Relaxed structures: NbSe2

In NbSe2, a fraction x of the Se atoms was replaced by Te. Every composition used one cell of 9 atoms with 6 of these sites, and the atoms and the lattice relaxed.

NbSe2 (Cm), relaxed in r2SCAN+D3(BJ) (our DFT code):
{"group": "Cm", "cell": {"a": 5.987, "b": 3.456, "c": 6.686, "beta": 107.43}, "sites": [["Nb", "2a", 0.4991, 0.5, 0.9973], ["Se", "2a", 0.2454, 0, 0.737], ["Se", "2a", 0.4198, 0, 0.2586]]}

NbSe2 (Cm), relaxed in rVV10 (VASP):
{"group": "Cm", "cell": {"a": 6.076, "b": 3.507, "c": 6.749, "beta": 107.5}, "sites": [["Nb", "2a", 0.4991, 0.5, 0.9973], ["Se", "2a", 0.2445, 0, 0.734], ["Se", "2a", 0.4207, 0, 0.2616]]}

NbSe2 (Cm), relaxed in LDA (our DFT code):
{"group": "Cm", "cell": {"a": 5.878, "b": 3.393, "c": 6.468, "beta": 107.62}, "sites": [["Nb", "2a", 0.499, 0.5, 0.9971], ["Se", "2a", 0.2426, 0, 0.7278], ["Se", "2a", 0.4226, 0, 0.268]]}

NbSe2 (Cm), relaxed in r2SCAN+D3(BJ)-ATM (our DFT code):
{"group": "Cm", "cell": {"a": 5.997, "b": 3.462, "c": 6.751, "beta": 107.32}, "sites": [["Nb", "2a", 0.4991, 0.5, 0.9973], ["Se", "2a", 0.2461, 0, 0.7396], ["Se", "2a", 0.419, 0, 0.2559]]}

NbSe2 (Cm), relaxed in HSE06+D3(BJ) (our DFT code):
{"group": "Cm", "cell": {"a": 5.858, "b": 3.384, "c": 6.412, "beta": 107.82}, "sites": [["Nb", "2a", 0.0009, 0, 0.0029], ["Se", "2a", 0.0761, 0.5, 0.7294], ["Se", "2a", 0.2587, 0.5, 0.2749]]}

Nb3Te2Se4 (P1), relaxed in rVV10 (VASP):
9
Lattice="-0.008 6.1983 0.0549 -5.3652 3.1061 -0.1045 -1.6291 1.0926 6.686" pbc="T T T"
Nb -5.334 3.122 -0.082
Nb -1.822 3.115 -0.002
Nb -3.583 6.174 -0.017
Se -3.618 4.131 1.658
Se -1.832 7.216 1.655
Te -5.427 7.217 1.886
Te -3.364 2.145 4.726
Se -5.166 5.242 4.956
Se -1.597 5.242 5.118

Nb3Te2Se4 (P1), relaxed in LDA (our DFT code):
9
Lattice="-0.0058 5.9881 0.046 -5.1828 2.9992 -0.1014 -1.5765 1.0478 6.4078" pbc="T T T"
Nb -5.152 3.014 -0.08
Nb -1.759 3.007 -0.006
Nb -3.459 5.966 -0.019
Se -3.494 3.988 1.624
Se -1.769 6.975 1.621
Te -5.241 6.974 1.844
Te -3.255 2.06 4.486
Se -4.994 5.057 4.709
Se -1.541 5.053 4.86

Nb3Te2Se4 (P1), relaxed in r2SCAN+D3(BJ)-ATM (our DFT code):
9
Lattice="-0.0066 6.1157 0.0499 -5.2941 3.0636 -0.0979 -1.6191 1.0722 6.7094" pbc="T T T"
Nb -5.269 3.083 -0.075
Nb -1.792 3.075 -0.002
Nb -3.535 6.085 -0.017
Se -3.567 4.073 1.628
Se -1.807 7.122 1.62
Te -5.348 7.122 1.857
Te -3.336 2.11 4.785
Se -5.111 5.163 5.015
Se -1.586 5.167 5.171

Nb3Te2Se4 (P1), relaxed in HSE06+D3(BJ) (our DFT code):
9
Lattice="-0.0058 5.9621 0.0364 -5.162 2.9861 -0.067 -1.6173 1.0335 6.3172" pbc="T T T"
Nb -5.131 2.997 -0.044
Nb -1.752 2.993 0.002
Nb -3.446 5.945 -0.004
Se -3.468 3.978 1.646
Se -1.748 6.944 1.636
Te -5.209 6.943 1.859
Te -3.298 2.04 4.42
Se -5.034 5.018 4.635
Se -1.598 5.021 4.748

NbTeSe (Cm), relaxed in r2SCAN+D3(BJ) (our DFT code):
{"group": "Cm", "cell": {"a": 6.167, "b": 10.665, "c": 7.02, "beta": 104.85}, "sites": [["Nb", "2a", 0.4982, 0.5, 0.0015], ["Nb", "4b", 0.0023, 0.3337, 0.0041], ["Se", "2a", 0.2654, 0, 0.7695], ["Se", "4b", 0.403, 0.3332, 0.2368], ["Te", "2a", 0.4133, 0, 0.2828], ["Te", "4b", 0.2527, 0.3319, 0.7216]]}

NbTeSe (Cm), relaxed in rVV10 (VASP):
{"group": "Cm", "cell": {"a": 6.259, "b": 10.826, "c": 7.073, "beta": 104.65}, "sites": [["Nb", "2a", 0.0022, 0, 0.9986], ["Nb", "4b", 0.4976, 0.1662, 0.9958], ["Se", "2a", 0.234, 0.5, 0.233], ["Se", "4b", 0.0976, 0.1668, 0.7606], ["Te", "2a", 0.0878, 0.5, 0.7142], ["Te", "4b", 0.2463, 0.1682, 0.2813]]}

NbTeSe (Cm), relaxed in LDA (our DFT code):
{"group": "Cm", "cell": {"a": 6.042, "b": 10.457, "c": 6.78, "beta": 104.84}, "sites": [["Nb", "2a", 0.4975, 0.5, 0.0015], ["Nb", "4b", 0.0025, 0.334, 0.0041], ["Se", "2a", 0.2643, 0, 0.7607], ["Se", "4b", 0.4043, 0.333, 0.246], ["Te", "2a", 0.4149, 0, 0.2923], ["Te", "4b", 0.2513, 0.3318, 0.712]]}

NbTeSe (Cm), relaxed in r2SCAN+D3(BJ)-ATM (our DFT code):
{"group": "Cm", "cell": {"a": 6.176, "b": 10.684, "c": 7.09, "beta": 104.59}, "sites": [["Nb", "2a", 0.498, 0.5, 0.0017], ["Nb", "4b", 0.0025, 0.3336, 0.0041], ["Se", "2a", 0.2669, 0, 0.7726], ["Se", "4b", 0.4015, 0.3332, 0.2339], ["Te", "2a", 0.4119, 0, 0.28], ["Te", "4b", 0.2541, 0.332, 0.7242]]}

NbTeSe (Cm), relaxed in HSE06+D3(BJ) (our DFT code) (doubtful: this method may have relaxed the cell to another structure than the given one):
{"group": "Cm", "cell": {"a": 6.01, "b": 10.406, "c": 6.737, "beta": 105.54}, "sites": [["Nb", "2a", 0.0198, 0, 0.9948], ["Nb", "4b", 0.4887, 0.1566, 0.9983], ["Se", "2a", 0.2492, 0.5, 0.2453], ["Se", "4b", 0.0856, 0.1706, 0.749], ["Te", "2a", 0.0855, 0.5, 0.7048], ["Te", "4b", 0.2519, 0.1704, 0.2909]]}

Nb3Te5Se (Cm), relaxed in r2SCAN+D3(BJ) (our DFT code):
{"group": "Cm", "cell": {"a": 6.309, "b": 10.927, "c": 7.151, "beta": 106.85}, "sites": [["Nb", "2a", 0.1584, 0.5, 0.9969], ["Nb", "4b", 0.1694, 0.1636, 0.997], ["Se", "2a", 0.2562, 0, 0.7654], ["Te", "2a", 0.4222, 0, 0.2743], ["Te", "4b", 0.2456, 0.3332, 0.7321], ["Te", "4b", 0.4202, 0.3338, 0.2632]]}

Nb3Te5Se (Cm), relaxed in rVV10 (VASP):
{"group": "Cm", "cell": {"a": 6.408, "b": 11.092, "c": 7.234, "beta": 106.83}, "sites": [["Nb", "2a", 0.1754, 0.5, 0.003], ["Nb", "4b", 0.1637, 0.1635, 0.0029], ["Se", "2a", 0.0776, 0, 0.237], ["Te", "2a", 0.411, 0.5, 0.7235], ["Te", "4b", 0.0879, 0.3332, 0.2696], ["Te", "4b", 0.4128, 0.1661, 0.7351]]}

Nb3Te5Se (Cm), relaxed in LDA (our DFT code):
{"group": "Cm", "cell": {"a": 6.179, "b": 10.698, "c": 6.932, "beta": 106.94}, "sites": [["Nb", "2a", 0.1751, 0.5, 0.0027], ["Nb", "4b", 0.1637, 0.1637, 0.0027], ["Se", "2a", 0.0798, 0, 0.2436], ["Te", "2a", 0.4088, 0.5, 0.7173], ["Te", "4b", 0.0903, 0.3332, 0.2767], ["Te", "4b", 0.4106, 0.1662, 0.7281]]}

Nb3Te5Se (Cm), relaxed in r2SCAN+D3(BJ)-ATM (our DFT code):
{"group": "Cm", "cell": {"a": 6.324, "b": 10.942, "c": 7.215, "beta": 106.73}, "sites": [["Nb", "2a", 0.158, 0.5, 0.9968], ["Nb", "4b", 0.1694, 0.1634, 0.997], ["Se", "2a", 0.2571, 0, 0.7678], ["Te", "2a", 0.4216, 0, 0.2723], ["Te", "4b", 0.2464, 0.3332, 0.7345], ["Te", "4b", 0.4194, 0.3338, 0.2607]]}

Nb3Te5Se (Cm), relaxed in HSE06+D3(BJ) (our DFT code):
{"group": "Cm", "cell": {"a": 6.135, "b": 10.636, "c": 6.821, "beta": 107.24}, "sites": [["Nb", "2a", 0.1582, 0.5, 0.9975], ["Nb", "4b", 0.1699, 0.1642, 0.9975], ["Se", "2a", 0.2504, 0, 0.7501], ["Te", "2a", 0.426, 0, 0.2867], ["Te", "4b", 0.241, 0.3332, 0.7188], ["Te", "4b", 0.4254, 0.3341, 0.2772]]}

NbTe2 (Cm), relaxed in r2SCAN+D3(BJ) (our DFT code):
{"group": "Cm", "cell": {"a": 6.378, "b": 3.682, "c": 7.184, "beta": 107.25}, "sites": [["Nb", "2a", 0.499, 0.5, 0.9971], ["Te", "2a", 0.2443, 0, 0.7331], ["Te", "2a", 0.421, 0, 0.2627]]}

NbTe2 (Cm), relaxed in rVV10 (VASP):
{"group": "Cm", "cell": {"a": 6.48, "b": 3.739, "c": 7.278, "beta": 107.25}, "sites": [["Nb", "2a", 0.4991, 0.5, 0.9971], ["Te", "2a", 0.244, 0, 0.7318], ["Te", "2a", 0.4212, 0, 0.264]]}

NbTe2 (Cm), relaxed in LDA (our DFT code):
{"group": "Cm", "cell": {"a": 6.245, "b": 3.606, "c": 6.974, "beta": 107.35}, "sites": [["Nb", "2a", 0.001, 0, 0.0028], ["Te", "2a", 0.0764, 0.5, 0.7291], ["Te", "2a", 0.2583, 0.5, 0.2752]]}

NbTe2 (started in Cm), relaxed in r2SCAN+D3(BJ)-ATM (our DFT code):
{"group": "R3m", "cell": {"a": 3.69, "c": 20.728}, "sites": [["Nb", "3a", 0, 0, 0.9991], ["Te", "3a", 0, 0, 0.245], ["Te", "3a", 0, 0, 0.4203]]}

NbTe2 (Cm), relaxed in HSE06+D3(BJ) (our DFT code):
{"group": "Cm", "cell": {"a": 6.199, "b": 3.579, "c": 6.855, "beta": 107.54}, "sites": [["Nb", "2a", 0.499, 0.5, 0.9971], ["Te", "2a", 0.24, 0, 0.7198], ["Te", "2a", 0.4253, 0, 0.276]]}
